Relaxed structures: ScMnRuSi2

One point defect at a time was put into ScMnRuSi2: Si vacancy; Si-on-Sc antisite; Mn-on-Sc antisite. The perfect cell has 25 atoms. Its lattice was held, and the atoms relaxed.

A neutral Si vacancy in ScMnRuSi2 (I-4m2), 25-atom cell, spin-polarized, relaxed in r2SCAN:
24
Lattice="-1.94 5.82 -5.0894 5.82 1.94 -5.0894 1.94 -5.82 -5.0894" pbc="T T T"
Ru 5.798 -0.023 -12.764
Mn 3.894 1.899 -12.754
Sc 3.88 0 -10.193
Sc 0.011 0.057 -10.158
Sc 3.914 3.793 -10.118
Si 1.927 -1.905 -9.011
Si 5.833 -1.921 -8.993
Si 1.927 1.921 -8.993
Mn 1.926 3.921 -7.664
Ru 3.882 -1.895 -7.643
Ru 0 1.94 -7.618
Ru 3.878 1.895 -7.643
Mn 2.114 0.001 -7.523
Mn 5.646 -0.001 -7.523
Si 3.894 -3.85 -6.264
Si 0.037 -0.028 -6.28
Si -0.037 3.908 -6.28
Si 3.866 3.85 -6.264
Sc 1.929 -1.997 -5.069
Sc 1.906 2.027 -5.029
Si 3.88 0 -4.103
Si 0.013 -0.035 -3.921
Ru 1.962 0.023 -2.585
Mn 0 1.94 -2.551

A neutral Si vacancy in ScMnRuSi2 (I-4m2), 25-atom cell, spin-polarized, relaxed in PBEsol:
24
Lattice="-1.9291 5.7874 -5.0173 5.7874 1.9291 -5.0173 1.9291 -5.7874 -5.0173" pbc="T T T"
Ru 5.728 -0.026 -12.603
Mn 3.866 1.878 -12.607
Si 5.791 1.898 -11.22
Sc 3.858 0 -10.045
Sc 0.047 0.054 -10.025
Sc 3.905 3.772 -9.971
Si 1.933 -1.901 -8.838
Si 5.777 -1.916 -8.843
Si 1.939 1.916 -8.843
Si 5.784 1.901 -8.838
Mn 1.922 3.91 -7.59
Ru 0 1.929 -7.513
Ru 3.864 -1.751 -7.445
Mn 2.043 0.002 -7.418
Mn 5.673 -0.002 -7.418
Ru 3.852 1.751 -7.445
Si 3.88 -3.803 -6.213
Si 3.837 3.803 -6.213
Si -0.004 3.889 -6.202
Sc 1.882 -1.984 -5.008
Sc 1.882 2.015 -4.954
Si 3.858 0 -4.142
Ru 1.989 0.026 -2.569
Mn 0 1.929 -2.509

A neutral Si-on-Sc antisite in ScMnRuSi2 (I-4m2), 25-atom cell, spin-polarized, relaxed in r2SCAN:
25
Lattice="-1.94 5.82 -5.0894 5.82 1.94 -5.0894 1.94 -5.82 -5.0894" pbc="T T T"
Mn 3.855 1.935 -12.659
Ru 5.813 0.008 -12.649
Si 5.805 1.945 -11.299
Sc 3.868 0.017 -10.099
Sc 3.876 3.889 -10.1
Si 5.821 -1.975 -8.967
Si 1.909 -1.894 -8.967
Si 1.883 1.936 -8.954
Si 5.805 1.945 -8.968
Si 1.967 5.835 -8.954
Ru 3.865 -1.934 -7.589
Mn 1.935 0.016 -7.57
Mn 5.797 -0.04 -7.621
Ru -0.023 1.943 -7.56
Ru 3.864 1.948 -7.566
Mn 1.925 3.885 -7.586
Si 3.862 -3.843 -6.194
Si 3.868 -0.026 -6.194
Si -0.012 3.855 -6.208
Si 3.863 3.916 -6.208
Si 5.805 1.945 -6.098
Sc 1.914 -1.938 -5.011
Sc 1.922 1.934 -5.01
Ru 1.926 0.003 -2.476
Mn -0.007 1.991 -2.531

A neutral Si-on-Sc antisite in ScMnRuSi2 (I-4m2), 25-atom cell, spin-polarized, relaxed in PBEsol:
25
Lattice="-1.9291 5.7874 -5.0173 5.7874 1.9291 -5.0173 1.9291 -5.7874 -5.0173" pbc="T T T"
Ru 5.771 0.021 -12.476
Mn 3.854 1.937 -12.489
Si 5.772 1.935 -11.129
Sc 3.845 0.018 -9.944
Sc 3.853 3.863 -9.948
Si 1.896 -1.91 -8.821
Si 5.79 -1.937 -8.821
Si 1.871 1.913 -8.832
Si 5.772 1.935 -8.798
Si 1.957 5.814 -8.832
Ru 3.843 -1.924 -7.493
Mn 1.904 0.003 -7.471
Mn 5.768 -0.036 -7.467
Ru -0.013 1.919 -7.459
Ru 3.815 1.941 -7.464
Mn 1.914 3.864 -7.499
Si 3.861 -3.821 -6.14
Si 3.826 -0.026 -6.14
Si 5.772 1.935 -6.051
Si 0.003 3.826 -6.139
Si 3.826 3.901 -6.139
Sc 1.905 -1.923 -4.931
Sc 1.912 1.922 -4.926
Ru 1.943 -0.001 -2.446
Mn -0.01 1.976 -2.449

A neutral Mn-on-Sc antisite in ScMnRuSi2 (I-4m2), 25-atom cell, spin-polarized, relaxed in r2SCAN:
{"group": "I-4", "cell": {"a": 8.676, "c": 10.179}, "sites": [["Mn", "2a", 0, 0, 0], ["Mn", "2d", 0, 0.5, 0.75], ["Mn", "8g", 0.0992, 0.1999, 0.2494], ["Ru", "2c", 0, 0.5, 0.25], ["Ru", "8g", 0.0993, 0.199, 0.7511], ["Sc", "8g", 0.0992, 0.6989, 0.5005], ["Si", "4e", 0, 0, 0.3853], ["Si", "8g", 0.1005, 0.7001, 0.1146], ["Si", "8g", 0.1011, 0.6999, 0.8844]]}

A neutral Mn-on-Sc antisite in ScMnRuSi2 (I-4m2), 25-atom cell, spin-polarized, relaxed in PBEsol:
{"group": "I-4", "cell": {"a": 8.627, "c": 10.035}, "sites": [["Mn", "2b", 0, 0, 0.5], ["Mn", "2d", 0, 0.5, 0.75], ["Mn", "8g", 0.0991, 0.6999, 0.9996], ["Ru", "2a", 0, 0, 0], ["Ru", "8g", 0.0989, 0.6989, 0.5013], ["Sc", "8g", 0.099, 0.1986, 0.2506], ["Si", "4f", 0, 0.5, 0.1341], ["Si", "8g", 0.1005, 0.2004, 0.8659], ["Si", "8g", 0.1014, 0.2002, 0.6332]]}
